Relaxed structures: BaCaNi2Si2

In BaCaNi2Si2, a fraction x of the Ba atoms was replaced by Sr. Every composition used one cell of 12 atoms with 2 of these sites, and the atoms and the lattice relaxed.

BaCaNi2Si2 (P4mm), relaxed in r2SCAN (our DFT code):
{"group": "P4mm", "cell": {"a": 4.016, "c": 8.675}, "sites": [["Ba", "1b", 0.5, 0.5, 0.9968], ["Ca", "1a", 0, 0, 0.4049], ["Ni", "2c", 0, 0.5, 0.67], ["Si", "1a", 0, 0, 0.7937], ["Si", "1b", 0.5, 0.5, 0.5444]]}

BaCaNi2Si2 (P4mm), relaxed in OFR2 (VASP):
{"group": "P4mm", "cell": {"a": 4.003, "c": 8.409}, "sites": [["Ba", "1b", 0.5, 0.5, 0.0017], ["Ca", "1a", 0, 0, 0.4002], ["Ni", "2c", 0, 0.5, 0.6702], ["Si", "1a", 0, 0, 0.7988], ["Si", "1b", 0.5, 0.5, 0.5387]]}

BaCaNi2Si2 (P4mm), relaxed in HISS+SOC (our DFT code):
{"group": "P4mm", "cell": {"a": 4.01, "c": 8.738}, "sites": [["Ba", "1b", 0.5, 0.5, 0.9937], ["Ca", "1a", 0, 0, 0.4029], ["Ni", "2c", 0, 0.5, 0.6706], ["Si", "1a", 0, 0, 0.7889], ["Si", "1b", 0.5, 0.5, 0.5532]]}

BaCaNi2Si2 (P4mm), relaxed in HSE06 (our DFT code):
{"group": "P4mm", "cell": {"a": 4.021, "c": 8.663}, "sites": [["Ba", "1a", 0, 0, 0.996], ["Ca", "1b", 0.5, 0.5, 0.4017], ["Ni", "2c", 0, 0.5, 0.6706], ["Si", "1a", 0, 0, 0.5489], ["Si", "1b", 0.5, 0.5, 0.7921]]}

BaSrCa2Ni4Si4 (I4mm), relaxed in PBEsol (our DFT code):
{"group": "I4mm", "cell": {"a": 5.659, "c": 15.782}, "sites": [["Ba", "2a", 0, 0, 0.5086], ["Ca", "4b", 0, 0.5, 0.195], ["Ni", "8c", 0.2482, 0.2482, 0.836], ["Si", "2a", 0, 0, 0.2678], ["Si", "2a", 0, 0, 0.762], ["Si", "4b", 0, 0.5, 0.4056], ["Sr", "2a", 0, 0, 0.9964]]}

BaSrCa2Ni4Si4 (I4mm), relaxed in OFR2 (VASP):
{"group": "I4mm", "cell": {"a": 5.647, "c": 16.312}, "sites": [["Ba", "2a", 0, 0, 0.5065], ["Ca", "4b", 0, 0.5, 0.1967], ["Ni", "8c", 0.2476, 0.2476, 0.8361], ["Si", "2a", 0, 0, 0.271], ["Si", "2a", 0, 0, 0.764], ["Si", "4b", 0, 0.5, 0.4032], ["Sr", "2a", 0, 0, 0.9943]]}

BaSrCa2Ni4Si4 (I4mm), relaxed in HISS+SOC (our DFT code):
{"group": "I4mm", "cell": {"a": 5.66, "c": 16.905}, "sites": [["Ba", "2a", 0, 0, 0.5033], ["Ca", "4b", 0, 0.5, 0.1984], ["Ni", "8c", 0.2474, 0.2474, 0.8362], ["Si", "2a", 0, 0, 0.2788], ["Si", "2a", 0, 0, 0.7703], ["Si", "4b", 0, 0.5, 0.3978], ["Sr", "2a", 0, 0, 0.9901]]}

BaSrCa2Ni4Si4 (I4mm), relaxed in HSE06 (our DFT code):
{"group": "I4mm", "cell": {"a": 5.675, "c": 16.757}, "sites": [["Ba", "2a", 0, 0, 0.5043], ["Ca", "4b", 0, 0.5, 0.1977], ["Ni", "8c", 0.2477, 0.2477, 0.8362], ["Si", "2a", 0, 0, 0.2762], ["Si", "2a", 0, 0, 0.7685], ["Si", "4b", 0, 0.5, 0.3995], ["Sr", "2a", 0, 0, 0.9915]]}

SrCaNi2Si2 (P4mm), relaxed in r2SCAN (our DFT code):
{"group": "P4mm", "cell": {"a": 4.093, "c": 7.117}, "sites": [["Ca", "1a", 0, 0, 0.3759], ["Ni", "2c", 0, 0.5, 0.6737], ["Si", "1a", 0, 0, 0.8297], ["Si", "1b", 0.5, 0.5, 0.5156], ["Sr", "1b", 0.5, 0.5, 0.0111]]}

SrCaNi2Si2 (P4mm), relaxed in PBEsol (our DFT code):
{"group": "P4mm", "cell": {"a": 4.063, "c": 7.03}, "sites": [["Ca", "1b", 0.5, 0.5, 0.3722], ["Ni", "2c", 0, 0.5, 0.6739], ["Si", "1a", 0, 0, 0.5143], ["Si", "1b", 0.5, 0.5, 0.8323], ["Sr", "1a", 0, 0, 0.0131]]}

SrCaNi2Si2 (P4mm), relaxed in OFR2 (VASP):
{"group": "P4mm", "cell": {"a": 4.075, "c": 7.059}, "sites": [["Ca", "1b", 0.5, 0.5, 0.3742], ["Ni", "2c", 0, 0.5, 0.6739], ["Si", "1a", 0, 0, 0.5142], ["Si", "1b", 0.5, 0.5, 0.8315], ["Sr", "1a", 0, 0, 0.0121]]}

SrCaNi2Si2 (P4mm), relaxed in HSE06 (our DFT code):
{"group": "P4mm", "cell": {"a": 4.137, "c": 6.997}, "sites": [["Ca", "1a", 0, 0, 0.372], ["Ni", "2c", 0, 0.5, 0.6737], ["Si", "1a", 0, 0, 0.8251], ["Si", "1b", 0.5, 0.5, 0.5225], ["Sr", "1b", 0.5, 0.5, 0.0128]]}
